Crystal record: MgSn2Zn3O6 (P4mm)

MgSn2Zn3O6 was built from CdSn2Zn3O6 (P4mm; itself made from SnO by substitution) by replacing Cd by Mg.

How was it computed?
The geometry is from r2SCAN+rVV10 (VASP, 520 eV cutoff) under symmetry constraints. Single-point runs followed with the hybrid HSE06 (VASP). Values from rev-vdW-DF2 (VASP) follow a separate relaxation.

Computing times, on virtual CPUs of a shared Intel Xeon server
Method | k-points | One run
r2SCAN+rVV10 (VASP) | 8×8×3 | 3.7 min on 6 CPUs
rev-vdW-DF2 (VASP) | 8×8×3 | 2.2 min on 4 CPUs
HSE06 (VASP) | 8×8×4 | 47 min on 16 CPUs
One run is the wall time to compute the 12-atom cell from scratch, at fixed geometry with those k-points, plus any analysis of its bands, orbitals and charges, which differs between methods. HSE06 (VASP) takes its exact exchange from every second k-point along each axis.

An atom moved by 1.0 Å as the cell relaxed, so its bonds may not be those that it was built with. A machine-learned potential finds that this structure, once disturbed, distorts and gains at least 72 meV per atom.

Where are the atoms?
The crystal is tetragonal (P4mm). Its primitive cell in POSCAR format:
MgSn2Zn3O6
1.0
3.8941 0 0
0 3.8941 0
0 0 11.9149
O Zn Mg Sn
6 3 1 2
Direct
0.5 0 0.9988
0 0.5 0.9988
0.5 0 0.3719
0 0.5 0.3719
0.5 0 0.6317
0 0.5 0.6317
0 0 0.9702
0 0 0.4155
0.5 0.5 0.5871
0.5 0.5 0.0191
0.5 0.5 0.2781
0 0 0.725

Mg has 4 O at 1.96 Å; Zn has 4 O at 1.98 to 2.02 Å; Sn has 4 O at 2.24 Å.

What does the calculation predict?
Property | Method and value
Band gap (eV) | r2SCAN+rVV10 gives 0.00, HSE06 gives 0.32, rev-vdW-DF2 gives 0.00
Formation energy (eV/atom) | r2SCAN+rVV10 gives −1.536, rev-vdW-DF2 gives −1.485
Volume per atom (Å³) | r2SCAN+rVV10 gives 15.06, rev-vdW-DF2 gives 15.60

It has no band gap in r2SCAN+rVV10.